Relaxed structures: ZrCuAl2

In ZrCuAl2, one Zr atom in 9 (16-fold site) was replaced by Ti, Nb or Ta. All runs used one cell of 36 atoms, in which the atoms and the lattice relaxed.

ZrCuAl2 (C2/m), relaxed in r2SCAN:
{"group": "C2/m", "cell": {"a": 9.149, "b": 5.285, "c": 8.513, "beta": 110.99}, "sites": [["Al", "4i", 0.0852, 0.5, 0.2508], ["Al", "8j", 0.1673, 0.2477, 0.7494], ["Cu", "2d", 0, 0.5, 0.5], ["Cu", "4i", 0.1656, 0.5, 0.9973], ["Zr", "2a", 0, 0, 0], ["Zr", "4i", 0.1412, 0, 0.4235]]}

ZrCuAl2 (C2/m), relaxed in PBEsol:
{"group": "C2/m", "cell": {"a": 9.113, "b": 5.263, "c": 8.467, "beta": 111.02}, "sites": [["Al", "4i", 0.0855, 0.5, 0.2514], ["Al", "8j", 0.1671, 0.2475, 0.7488], ["Cu", "2d", 0, 0.5, 0.5], ["Cu", "4i", 0.1656, 0.5, 0.9971], ["Zr", "2a", 0, 0, 0], ["Zr", "4i", 0.1412, 0, 0.4236]]}

ZrCuAl2 (C2/m), relaxed in HSE06:
{"group": "C2/m", "cell": {"a": 9.175, "b": 5.301, "c": 8.52, "beta": 111.03}, "sites": [["Al", "4i", 0.0861, 0.5, 0.2524], ["Al", "8j", 0.1669, 0.2472, 0.7477], ["Cu", "2d", 0, 0.5, 0.5], ["Cu", "4i", 0.1654, 0.5, 0.997], ["Zr", "2a", 0, 0, 0], ["Zr", "4i", 0.1408, 0, 0.4221]]}

Ti substituting for Zr (16-fold site) in ZrCuAl2 (C2/m), 1 in 9, relaxed in r2SCAN:
36
Lattice="-2.632 -1.5196 -7.9288 -0.0016 9.1203 0 7.896 4.5588 -0.0001" pbc="T T T"
Cu 2.64 1.524 -7.913
Zr 5.262 3.038 -7.898
Cu -0.01 6.084 -7.902
Cu 5.262 6.069 -7.902
Al -1.317 0.732 -5.925
Al 1.302 0.752 -5.945
Al 2.658 3.052 -5.927
Al -1.341 5.336 -5.924
Al 1.331 5.311 -5.945
Al 3.949 5.291 -5.924
Al -0.026 7.613 -5.925
Al 5.263 7.617 -5.945
Al 3.97 9.896 -5.927
Zr 0 3.039 -4.576
Ti 5.264 3.039 -4.559
Zr 2.63 7.601 -4.577
Cu 2.631 1.519 -3.966
Cu 0.001 6.078 -3.965
Cu 5.263 6.083 -3.965
Zr -0.014 -0.008 -3.366
Zr 2.646 4.551 -3.367
Zr 5.263 9.136 -3.367
Al 1.303 2.286 -1.99
Al 3.964 2.289 -2.007
Al 0 4.547 -1.983
Al 5.263 4.54 -2.013
Al 1.328 6.845 -1.991
Al 3.936 6.847 -1.983
Al 6.59 6.848 -1.991
Al 2.63 9.106 -1.99
Al 6.561 11.408 -2.013
Cu 2.627 1.517 -0.018
Zr 2.634 4.558 -0.016
Cu -0.006 6.097 -0.018
Cu 5.276 6.067 -0.018
Zr 5.263 9.123 -0.016

Ti substituting for Zr (16-fold site) in ZrCuAl2 (C2/m), 1 in 9, relaxed in PBEsol:
36
Lattice="-2.6219 -1.5138 -7.8858 -0.0013 9.0852 -0.0001 7.8661 4.5415 -0.0002" pbc="T T T"
Cu 2.631 1.519 -7.868
Zr 5.243 3.027 -7.859
Cu 5.243 6.045 -7.857
Cu -0.011 6.061 -7.857
Al -1.311 0.729 -5.888
Al 1.296 0.748 -5.91
Al 2.647 3.041 -5.89
Al -1.336 5.315 -5.888
Al 1.327 5.29 -5.91
Al 3.933 5.271 -5.888
Al -0.025 7.585 -5.888
Al 5.244 7.59 -5.91
Al 3.956 9.857 -5.89
Zr 0 3.028 -4.551
Zr 2.621 7.571 -4.551
Ti 5.244 3.027 -4.532
Cu 2.62 1.512 -3.944
Cu 0.004 6.053 -3.944
Cu 5.243 6.062 -3.944
Zr -0.013 -0.007 -3.348
Zr 2.634 4.535 -3.348
Zr 5.243 9.099 -3.348
Al 1.297 2.278 -1.984
Al 3.95 2.281 -1.999
Al 0 4.528 -1.976
Al 5.243 4.521 -2.008
Al 1.324 6.819 -1.984
Al 3.92 6.821 -1.976
Al 6.567 6.822 -1.984
Al 2.62 9.07 -1.984
Al 6.535 11.365 -2.008
Cu 2.616 1.51 -0.019
Zr 2.624 4.54 -0.016
Cu 5.257 6.041 -0.02
Cu -0.007 6.076 -0.02
Zr 5.243 9.088 -0.016

Ti substituting for Zr (16-fold site) in ZrCuAl2 (C2/m), 1 in 9, relaxed in HSE06:
36
Lattice="-2.639 -1.5236 -7.9335 -0.0022 9.1475 -0.0003 7.9186 4.5718 -0.0007" pbc="T T T"
Cu 2.646 1.528 -7.916
Zr 5.278 3.047 -7.892
Cu -0.009 6.101 -7.904
Cu 5.277 6.09 -7.904
Al -1.32 0.731 -5.915
Al 1.302 0.752 -5.936
Al 2.667 3.063 -5.918
Al 1.338 5.325 -5.936
Al 3.959 5.304 -5.915
Al -1.348 5.352 -5.914
Al -0.029 7.639 -5.915
Al 5.278 7.644 -5.936
Al 3.984 9.925 -5.918
Zr 0 3.048 -4.589
Ti 5.279 3.048 -4.575
Zr 2.637 7.623 -4.59
Cu 2.636 1.522 -3.968
Cu 0.004 6.094 -3.967
Cu 5.278 6.104 -3.968
Zr -0.015 -0.009 -3.358
Zr 2.655 4.564 -3.36
Zr 5.278 9.165 -3.36
Al 1.304 2.295 -2.004
Al 3.978 2.297 -2.024
Al 5.278 4.55 -2.029
Al 0.001 4.557 -1.998
Al 1.335 6.867 -2.005
Al 3.945 6.869 -1.999
Al 6.612 6.87 -2.006
Al 2.637 9.13 -2.005
Al 6.577 11.443 -2.03
Cu 2.636 1.522 -0.021
Zr 2.642 4.571 -0.019
Cu -0.006 6.114 -0.021
Cu 5.29 6.085 -0.022
Zr 5.277 9.15 -0.019

Nb substituting for Zr (16-fold site) in ZrCuAl2 (C2/m), 1 in 9, relaxed in r2SCAN:
36
Lattice="-2.6309 -1.5189 -7.9287 -0.0009 9.1158 -0.0001 7.8932 4.5571 -0.0003" pbc="T T T"
Cu 2.637 1.523 -7.918
Zr 5.259 3.036 -7.872
Cu -0.009 6.077 -7.905
Cu 5.258 6.07 -7.905
Al -1.318 0.734 -5.924
Al 1.302 0.751 -5.947
Al 2.656 3.048 -5.927
Al -1.338 5.334 -5.922
Al 1.329 5.308 -5.944
Al 3.95 5.29 -5.922
Al -0.025 7.607 -5.924
Al 5.261 7.613 -5.944
Al 3.967 9.891 -5.928
Zr -0.001 3.036 -4.574
Nb 5.261 3.037 -4.564
Zr 2.628 7.597 -4.574
Cu 2.628 1.517 -3.965
Cu 0.003 6.074 -3.964
Cu 5.261 6.082 -3.964
Zr -0.02 -0.011 -3.37
Zr 2.653 4.545 -3.37
Zr 5.262 9.14 -3.371
Al 1.303 2.286 -1.991
Al 3.961 2.287 -2.006
Al 0 4.545 -1.984
Al 5.261 4.54 -2.012
Al 1.329 6.842 -1.994
Al 3.935 6.844 -1.985
Al 6.589 6.845 -1.994
Al 2.631 9.101 -1.991
Al 6.561 11.403 -2.012
Cu 2.62 1.513 -0.016
Zr 2.636 4.554 -0.023
Cu 0.001 6.094 -0.016
Cu 5.278 6.07 -0.016
Zr 5.261 9.122 -0.023

Nb substituting for Zr (16-fold site) in ZrCuAl2 (C2/m), 1 in 9, relaxed in PBEsol:
36
Lattice="-2.6206 -1.513 -7.8852 -0.001 9.0806 -0.0002 7.8626 4.5395 -0.0004" pbc="T T T"
Cu 2.628 1.517 -7.873
Cu 5.237 6.045 -7.86
Cu -0.01 6.054 -7.86
Zr 5.239 3.025 -7.831
Al -1.311 0.731 -5.887
Al 1.296 0.748 -5.911
Al 2.645 3.038 -5.891
Al -1.334 5.312 -5.885
Al 1.325 5.287 -5.908
Al 3.933 5.269 -5.885
Al -0.024 7.579 -5.888
Al 5.24 7.585 -5.909
Al 3.952 9.852 -5.891
Zr -0.001 3.025 -4.548
Nb 5.241 3.026 -4.537
Zr 2.618 7.568 -4.549
Cu 2.619 1.512 -3.944
Cu 0.003 6.05 -3.942
Cu 5.24 6.058 -3.943
Zr -0.018 -0.01 -3.351
Zr 2.641 4.529 -3.351
Zr 5.241 9.103 -3.351
Al 1.297 2.278 -1.985
Al 3.947 2.279 -1.998
Al 0 4.526 -1.976
Al 5.241 4.521 -2.005
Al 1.324 6.817 -1.987
Al 3.919 6.818 -1.977
Al 6.565 6.819 -1.987
Al 2.62 9.065 -1.985
Al 6.535 11.359 -2.006
Cu 2.61 1.507 -0.018
Zr 2.626 4.537 -0.023
Cu 5.259 6.044 -0.018
Cu 0 6.073 -0.018
Zr 5.241 9.086 -0.024

Nb substituting for Zr (16-fold site) in ZrCuAl2 (C2/m), 1 in 9, relaxed in HSE06:
36
Lattice="-2.6371 -1.5225 -7.9364 0 9.1388 -0.0007 7.9144 4.5694 -0.0013" pbc="T T T"
Cu 2.645 1.527 -7.924
Zr 5.273 3.044 -7.865
Cu -0.005 6.092 -7.911
Cu 5.273 6.089 -7.912
Al -1.319 0.734 -5.916
Al 1.302 0.752 -5.941
Al 2.664 3.059 -5.921
Al -1.343 5.348 -5.915
Al 1.336 5.32 -5.937
Al 3.959 5.302 -5.915
Al -0.024 7.63 -5.917
Al 5.276 7.636 -5.938
Al 3.981 9.916 -5.922
Zr 0 3.044 -4.588
Nb 5.275 3.046 -4.576
Zr 2.636 7.617 -4.589
Cu 2.635 1.521 -3.97
Cu 0.005 6.089 -3.968
Cu 5.275 6.099 -3.969
Zr -0.021 -0.012 -3.365
Zr 2.662 4.556 -3.367
Zr 5.276 9.166 -3.367
Al 1.304 2.294 -2.007
Al 3.975 2.295 -2.021
Al 5.276 4.549 -2.028
Al 0.002 4.553 -2.001
Al 1.337 6.86 -2.01
Al 3.944 6.864 -2.001
Al 6.61 6.866 -2.011
Al 2.639 9.121 -2.008
Al 6.577 11.433 -2.029
Cu 2.625 1.516 -0.019
Zr 2.645 4.565 -0.027
Cu 0.004 6.108 -0.019
Cu 5.291 6.088 -0.02
Zr 5.276 9.147 -0.027

Ta substituting for Zr (16-fold site) in ZrCuAl2 (C2/m), 1 in 9, relaxed in r2SCAN:
36
Lattice="-2.6295 -1.5181 -7.9242 -0.0011 9.1116 -0.0002 7.8892 4.5548 -0.0003" pbc="T T T"
Cu 2.637 1.522 -7.914
Cu -0.01 6.075 -7.9
Cu 5.255 6.066 -7.9
Zr 5.257 3.035 -7.847
Al -1.319 0.73 -5.92
Al 1.301 0.751 -5.944
Al 2.658 3.047 -5.924
Al -1.34 5.335 -5.918
Al 1.329 5.306 -5.942
Al 3.949 5.284 -5.918
Al -0.028 7.604 -5.92
Al 5.258 7.609 -5.942
Al 3.967 9.89 -5.924
Zr -0.001 3.035 -4.573
Ta 5.259 3.036 -4.556
Zr 2.627 7.594 -4.574
Cu 2.63 1.519 -3.964
Cu 0 6.073 -3.962
Cu 5.258 6.076 -3.963
Zr -0.023 -0.013 -3.368
Zr 2.654 4.541 -3.37
Zr 5.259 9.14 -3.37
Al 1.303 2.285 -1.991
Al 3.96 2.286 -2.006
Al 0.001 4.543 -1.983
Al 5.258 4.536 -2.013
Al 1.328 6.838 -1.993
Al 3.934 6.841 -1.984
Al 6.585 6.843 -1.994
Al 2.629 9.097 -1.991
Al 6.556 11.397 -2.013
Cu 2.618 1.511 -0.016
Zr 2.635 4.551 -0.025
Cu 0.001 6.094 -0.016
Cu 5.277 6.066 -0.016
Zr 5.258 9.118 -0.026

Ta substituting for Zr (16-fold site) in ZrCuAl2 (C2/m), 1 in 9, relaxed in PBEsol:
36
Lattice="-2.6194 -1.5123 -7.882 -0.0012 9.0773 -0.0002 7.8593 4.5376 -0.0004" pbc="T T T"
Cu 2.627 1.517 -7.87
Cu 5.235 6.042 -7.857
Cu -0.011 6.052 -7.857
Zr 5.237 3.023 -7.809
Al -1.312 0.728 -5.885
Al 1.295 0.748 -5.909
Al 2.646 3.037 -5.889
Al -1.335 5.312 -5.883
Al 1.325 5.285 -5.907
Al 3.932 5.265 -5.883
Al -0.026 7.577 -5.885
Al 5.238 7.582 -5.907
Al 3.952 9.85 -5.889
Zr -0.001 3.023 -4.548
Ta 5.239 3.025 -4.53
Zr 2.617 7.565 -4.548
Cu 2.62 1.513 -3.943
Cu 0.001 6.049 -3.941
Cu 5.238 6.053 -3.942
Zr -0.022 -0.013 -3.35
Zr 2.643 4.525 -3.352
Zr 5.239 9.104 -3.352
Al 1.296 2.277 -1.985
Al 3.946 2.278 -1.997
Al 0.001 4.525 -1.976
Al 5.238 4.519 -2.005
Al 1.325 6.813 -1.987
Al 3.918 6.816 -1.976
Al 6.561 6.818 -1.988
Al 2.619 9.061 -1.985
Al 6.531 11.354 -2.005
Cu 2.607 1.505 -0.018
Zr 2.625 4.534 -0.026
Cu 5.258 6.042 -0.018
Cu 0.001 6.072 -0.018
Zr 5.238 9.083 -0.026

Ta substituting for Zr (16-fold site) in ZrCuAl2 (C2/m), 1 in 9, relaxed in HSE06:
36
Lattice="-2.6364 -1.5221 -7.9321 -0.0003 9.137 -0.0007 7.9124 4.5682 -0.0014" pbc="T T T"
Cu 2.645 1.527 -7.921
Cu -0.006 6.091 -7.907
Cu 5.271 6.086 -7.907
Zr 5.272 3.044 -7.848
Al -1.32 0.732 -5.913
Al 1.302 0.752 -5.938
Al 2.665 3.059 -5.919
Al -1.344 5.348 -5.912
Al 1.336 5.319 -5.934
Al 3.959 5.299 -5.912
Al -0.027 7.628 -5.914
Al 5.274 7.635 -5.935
Al 3.981 9.916 -5.919
Zr 0 3.043 -4.588
Ta 5.274 3.045 -4.569
Zr 2.635 7.616 -4.588
Cu 2.637 1.523 -3.969
Cu 0.003 6.089 -3.967
Cu 5.274 6.095 -3.968
Zr -0.023 -0.013 -3.362
Zr 2.664 4.554 -3.366
Zr 5.275 9.167 -3.366
Al 1.304 2.294 -2.007
Al 3.974 2.294 -2.02
Al 5.273 4.547 -2.028
Al 0.003 4.552 -2
Al 1.337 6.858 -2.01
Al 3.943 6.863 -2
Al 6.607 6.866 -2.01
Al 2.638 9.119 -2.008
Al 6.575 11.43 -2.028
Cu 2.623 1.514 -0.019
Zr 2.645 4.564 -0.029
Cu 0.004 6.108 -0.019
Cu 5.291 6.087 -0.02
Zr 5.274 9.146 -0.029
